Relaxed structures: TaNbCo4

One point defect at a time was put into TaNbCo4: Nb vacancy; Ta vacancy. The perfect cell has 36 atoms. Its lattice was held, and the atoms relaxed.

A neutral Nb vacancy in TaNbCo4 (P-6m2), 36-atom cell, spin-polarized, relaxed in r2SCAN:
{"group": "P31m", "cell": {"a": 8.285, "c": 7.867}, "sites": [["Co", "3c", 0, 0.4943, 0.0004], ["Co", "3c", 0, 0.6632, 0.2483], ["Co", "3c", 0, 0.6639, 0.7488], ["Co", "3c", 0, 0.8368, 0.5021], ["Co", "6d", 0.1649, 0.3324, 0.0009], ["Co", "6d", 0.1674, 0.6624, 0.4982], ["Nb", "1a", 0, 0, 0.8358], ["Nb", "2b", "1/3", "2/3", 0.1947], ["Nb", "2b", "1/3", "2/3", 0.8081], ["Ta", "3c", 0, 0.308, 0.306], ["Ta", "3c", 0, 0.3288, 0.6879]]}

A neutral Nb vacancy in TaNbCo4 (P-6m2), 36-atom cell, spin-polarized, relaxed in PBEsol:
{"group": "P31m", "cell": {"a": 8.144, "c": 7.66}, "sites": [["Co", "3c", 0, 0.1645, 0.506], ["Co", "3c", 0, 0.3345, 0.7489], ["Co", "3c", 0, 0.3399, 0.2492], ["Co", "3c", 0, 0.5025, 0.9993], ["Co", "6d", 0.1676, 0.8299, 0.9982], ["Co", "6d", 0.1678, 0.5035, 0.4985], ["Nb", "1a", 0, 0, 0.8514], ["Nb", "2b", "1/3", "2/3", 0.1947], ["Nb", "2b", "1/3", "2/3", 0.8222], ["Ta", "3c", 0, 0.6658, 0.678], ["Ta", "3c", 0, 0.6999, 0.3019]]}

A neutral Nb vacancy in TaNbCo4 (P-6m2), 36-atom cell, spin-polarized, relaxed in r2SCAN+rVV10:
{"group": "P31m", "cell": {"a": 8.26, "c": 7.827}, "sites": [["Co", "3c", 0, 0.1631, 0.502], ["Co", "3c", 0, 0.3362, 0.7489], ["Co", "3c", 0, 0.3371, 0.2484], ["Co", "3c", 0, 0.506, 0.0005], ["Co", "6d", 0.165, 0.8327, 0.001], ["Co", "6d", 0.1675, 0.505, 0.4983], ["Nb", "1a", 0, 0, 0.8358], ["Nb", "2b", "1/3", "2/3", 0.1948], ["Nb", "2b", "1/3", "2/3", 0.8081], ["Ta", "3c", 0, 0.6712, 0.6878], ["Ta", "3c", 0, 0.6931, 0.3055]]}

A neutral Ta vacancy in TaNbCo4 (P-6m2), 36-atom cell, spin-polarized, relaxed in r2SCAN:
{"group": "P31m", "cell": {"a": 8.285, "c": 7.867}, "sites": [["Co", "3c", 0, 0.1631, 0.9959], ["Co", "3c", 0, 0.3364, 0.7513], ["Co", "3c", 0, 0.3408, 0.2518], ["Co", "3c", 0, 0.506, 0.5], ["Co", "6d", 0.1659, 0.8327, 0.4996], ["Co", "6d", 0.1676, 0.5053, 0.0019], ["Nb", "3c", 0, 0.6708, 0.8122], ["Nb", "3c", 0, 0.6953, 0.1955], ["Ta", "1a", 0, 0, 0.6623], ["Ta", "2b", "1/3", "2/3", 0.3045], ["Ta", "2b", "1/3", "2/3", 0.6921]]}

A neutral Ta vacancy in TaNbCo4 (P-6m2), 36-atom cell, spin-polarized, relaxed in PBEsol:
{"group": "P31m", "cell": {"a": 8.144, "c": 7.66}, "sites": [["Co", "3c", 0, 0.4975, 0.4999], ["Co", "3c", 0, 0.6582, 0.2499], ["Co", "3c", 0, 0.6647, 0.7508], ["Co", "3c", 0, 0.8355, 0.9917], ["Co", "6d", 0.1681, 0.6644, 0.0014], ["Co", "6d", 0.1687, 0.3389, 0.5018], ["Nb", "3c", 0, 0.2957, 0.1999], ["Nb", "3c", 0, 0.3345, 0.8233], ["Ta", "1a", 0, 0, 0.6496], ["Ta", "2b", "1/3", "2/3", 0.3046], ["Ta", "2b", "1/3", "2/3", 0.6801]]}

A neutral Ta vacancy in TaNbCo4 (P-6m2), 36-atom cell, spin-polarized, relaxed in r2SCAN+rVV10:
{"group": "P31m", "cell": {"a": 8.26, "c": 7.827}, "sites": [["Co", "3c", 0, 0.4938, 0.4999], ["Co", "3c", 0, 0.6592, 0.2518], ["Co", "3c", 0, 0.6635, 0.7511], ["Co", "3c", 0, 0.837, 0.9958], ["Co", "6d", 0.166, 0.3332, 0.4997], ["Co", "6d", 0.1677, 0.6624, 0.0018], ["Nb", "3c", 0, 0.3035, 0.1959], ["Nb", "3c", 0, 0.3296, 0.8126], ["Ta", "1a", 0, 0, 0.6627], ["Ta", "2b", "1/3", "2/3", 0.3041], ["Ta", "2b", "1/3", "2/3", 0.6917]]}
